Relaxed structures: BaSrLa2N2O2

The Sr and La atoms of BaSrLa2N2O2 were arranged in different patterns on the sites that they share. All patterns used one cell of 16 atoms with 6 of these sites, and the atoms and the lattice relaxed.

BaSrLa2N2O2 (R3m), R3m order with 40% unlike pairs, relaxed in HSE06 (VASP):
{"group": "R3m", "cell": {"a": 3.749, "c": 37.191}, "sites": [["Ba", "3a", 0, 0, 0.9997], ["La", "3a", 0, 0, 0.2485], ["La", "3a", 0, 0, 0.7537], ["N", "3a", 0, 0, 0.1194], ["N", "3a", 0, 0, 0.6143], ["O", "3a", 0, 0, 0.3778], ["O", "3a", 0, 0, 0.8727], ["Sr", "3a", 0, 0, 0.4995]]}

BaSrLa2N2O2 (R3m), R3m order with 40% unlike pairs, relaxed in PBEsol (VASP):
{"group": "R3m", "cell": {"a": 3.731, "c": 36.856}, "sites": [["Ba", "3a", 0, 0, 0.0001], ["La", "3a", 0, 0, 0.2465], ["La", "3a", 0, 0, 0.7517], ["N", "3a", 0, 0, 0.3858], ["N", "3a", 0, 0, 0.8805], ["O", "3a", 0, 0, 0.1274], ["O", "3a", 0, 0, 0.6221], ["Sr", "3a", 0, 0, 0.5004]]}

BaSrLa2N2O2 (R3m), R3m order with 40% unlike pairs, relaxed in r2SCAN (VASP):
{"group": "R3m", "cell": {"a": 3.762, "c": 37.22}, "sites": [["Ba", "3a", 0, 0, 0.9998], ["La", "3a", 0, 0, 0.2483], ["La", "3a", 0, 0, 0.7537], ["N", "3a", 0, 0, 0.1196], ["N", "3a", 0, 0, 0.6142], ["O", "3a", 0, 0, 0.3779], ["O", "3a", 0, 0, 0.8725], ["Sr", "3a", 0, 0, 0.4996]]}

BaSrLa2N2O2 (R3m), R3m order with 30% unlike pairs, relaxed in HSE06 (VASP):
{"group": "R3m", "cell": {"a": 3.764, "c": 75.029}, "sites": [["Ba", "3a", 0, 0, 0.4978], ["Ba", "3a", 0, 0, 0.9971], ["La", "3a", 0, 0, 0.3751], ["La", "3a", 0, 0, 0.6228], ["La", "3a", 0, 0, 0.749], ["La", "3a", 0, 0, 0.8758], ["N", "3a", 0, 0, 0.0609], ["N", "3a", 0, 0, 0.3087], ["N", "3a", 0, 0, 0.5617], ["N", "3a", 0, 0, 0.8095], ["O", "3a", 0, 0, 0.1926], ["O", "3a", 0, 0, 0.4296], ["O", "3a", 0, 0, 0.6918], ["O", "3a", 0, 0, 0.9395], ["Sr", "3a", 0, 0, 0.1257], ["Sr", "3a", 0, 0, 0.2477]]}

BaSrLa2N2O2 (R3m), R3m order with 30% unlike pairs, relaxed in PBEsol (VASP):
{"group": "R3m", "cell": {"a": 3.743, "c": 74.178}, "sites": [["Ba", "3a", 0, 0, 0.0027], ["Ba", "3a", 0, 0, 0.5023], ["La", "3a", 0, 0, 0.1244], ["La", "3a", 0, 0, 0.2508], ["La", "3a", 0, 0, 0.3774], ["La", "3a", 0, 0, 0.6249], ["N", "3a", 0, 0, 0.1907], ["N", "3a", 0, 0, 0.4384], ["N", "3a", 0, 0, 0.6914], ["N", "3a", 0, 0, 0.9386], ["O", "3a", 0, 0, 0.0606], ["O", "3a", 0, 0, 0.3079], ["O", "3a", 0, 0, 0.5697], ["O", "3a", 0, 0, 0.8075], ["Sr", "3a", 0, 0, 0.7522], ["Sr", "3a", 0, 0, 0.875]]}

BaSrLa2N2O2 (R3m), R3m order with 30% unlike pairs, relaxed in r2SCAN (VASP):
{"group": "R3m", "cell": {"a": 3.777, "c": 74.866}, "sites": [["Ba", "3a", 0, 0, 0.4977], ["Ba", "3a", 0, 0, 0.9973], ["La", "3a", 0, 0, 0.3752], ["La", "3a", 0, 0, 0.6226], ["La", "3a", 0, 0, 0.7493], ["La", "3a", 0, 0, 0.8757], ["N", "3a", 0, 0, 0.0612], ["N", "3a", 0, 0, 0.3086], ["N", "3a", 0, 0, 0.5617], ["N", "3a", 0, 0, 0.8092], ["O", "3a", 0, 0, 0.1924], ["O", "3a", 0, 0, 0.4301], ["O", "3a", 0, 0, 0.6919], ["O", "3a", 0, 0, 0.9393], ["Sr", "3a", 0, 0, 0.1253], ["Sr", "3a", 0, 0, 0.2478]]}

BaSrLa2N2O2 (R3m), R3m order with 20% unlike pairs, relaxed in HSE06 (VASP):
{"group": "R3m", "cell": {"a": 3.751, "c": 37.189}, "sites": [["Ba", "3a", 0, 0, 0.0003], ["La", "3a", 0, 0, 0.5044], ["La", "3a", 0, 0, 0.7517], ["N", "3a", 0, 0, 0.3866], ["N", "3a", 0, 0, 0.8697], ["O", "3a", 0, 0, 0.1283], ["O", "3a", 0, 0, 0.6232], ["Sr", "3a", 0, 0, 0.2503]]}

BaSrLa2N2O2 (R3m), R3m order with 20% unlike pairs, relaxed in PBEsol (VASP):
{"group": "R3m", "cell": {"a": 3.734, "c": 36.845}, "sites": [["Ba", "3a", 0, 0, 0.9998], ["La", "3a", 0, 0, 0.2479], ["La", "3a", 0, 0, 0.4961], ["N", "3a", 0, 0, 0.1302], ["N", "3a", 0, 0, 0.6132], ["O", "3a", 0, 0, 0.3768], ["O", "3a", 0, 0, 0.8716], ["Sr", "3a", 0, 0, 0.7499]]}

BaSrLa2N2O2 (R3m), R3m order with 20% unlike pairs, relaxed in r2SCAN (VASP):
{"group": "R3m", "cell": {"a": 3.764, "c": 37.222}, "sites": [["Ba", "3a", 0, 0, 0.9998], ["La", "3a", 0, 0, 0.248], ["La", "3a", 0, 0, 0.4958], ["N", "3a", 0, 0, 0.1301], ["N", "3a", 0, 0, 0.6133], ["O", "3a", 0, 0, 0.377], ["O", "3a", 0, 0, 0.8717], ["Sr", "3a", 0, 0, 0.7498]]}

BaSrLa2N2O2 (R3m), R3m order with 10% unlike pairs, relaxed in HSE06 (VASP):
{"group": "R3m", "cell": {"a": 3.768, "c": 75.88}, "sites": [["Ba", "3a", 0, 0, 0.501], ["Ba", "3a", 0, 0, 0.9934], ["La", "3a", 0, 0, 0.1255], ["La", "3a", 0, 0, 0.3767], ["La", "3a", 0, 0, 0.7501], ["La", "3a", 0, 0, 0.8767], ["N", "3a", 0, 0, 0.0663], ["N", "3a", 0, 0, 0.3089], ["N", "3a", 0, 0, 0.5573], ["N", "3a", 0, 0, 0.806], ["O", "3a", 0, 0, 0.1864], ["O", "3a", 0, 0, 0.4352], ["O", "3a", 0, 0, 0.6985], ["O", "3a", 0, 0, 0.9327], ["Sr", "3a", 0, 0, 0.2495], ["Sr", "3a", 0, 0, 0.6214]]}

BaSrLa2N2O2 (R3m), R3m order with 10% unlike pairs, relaxed in PBEsol (VASP):
{"group": "R3m", "cell": {"a": 3.748, "c": 74.777}, "sites": [["Ba", "3a", 0, 0, 0.5009], ["Ba", "3a", 0, 0, 0.9943], ["La", "3a", 0, 0, 0.125], ["La", "3a", 0, 0, 0.3762], ["La", "3a", 0, 0, 0.7498], ["La", "3a", 0, 0, 0.8766], ["N", "3a", 0, 0, 0.0659], ["N", "3a", 0, 0, 0.3093], ["N", "3a", 0, 0, 0.5575], ["N", "3a", 0, 0, 0.8059], ["O", "3a", 0, 0, 0.1866], ["O", "3a", 0, 0, 0.4351], ["O", "3a", 0, 0, 0.6979], ["O", "3a", 0, 0, 0.9331], ["Sr", "3a", 0, 0, 0.2496], ["Sr", "3a", 0, 0, 0.6218]]}

BaSrLa2N2O2 (R3m), R3m order with 10% unlike pairs, relaxed in r2SCAN (VASP):
{"group": "R3m", "cell": {"a": 3.78, "c": 75.538}, "sites": [["Ba", "3a", 0, 0, 0.0058], ["Ba", "3a", 0, 0, 0.499], ["La", "3a", 0, 0, 0.1231], ["La", "3a", 0, 0, 0.2503], ["La", "3a", 0, 0, 0.624], ["La", "3a", 0, 0, 0.8749], ["N", "3a", 0, 0, 0.1941], ["N", "3a", 0, 0, 0.4424], ["N", "3a", 0, 0, 0.6908], ["N", "3a", 0, 0, 0.9343], ["O", "3a", 0, 0, 0.0669], ["O", "3a", 0, 0, 0.3023], ["O", "3a", 0, 0, 0.5651], ["O", "3a", 0, 0, 0.8134], ["Sr", "3a", 0, 0, 0.3782], ["Sr", "3a", 0, 0, 0.7502]]}
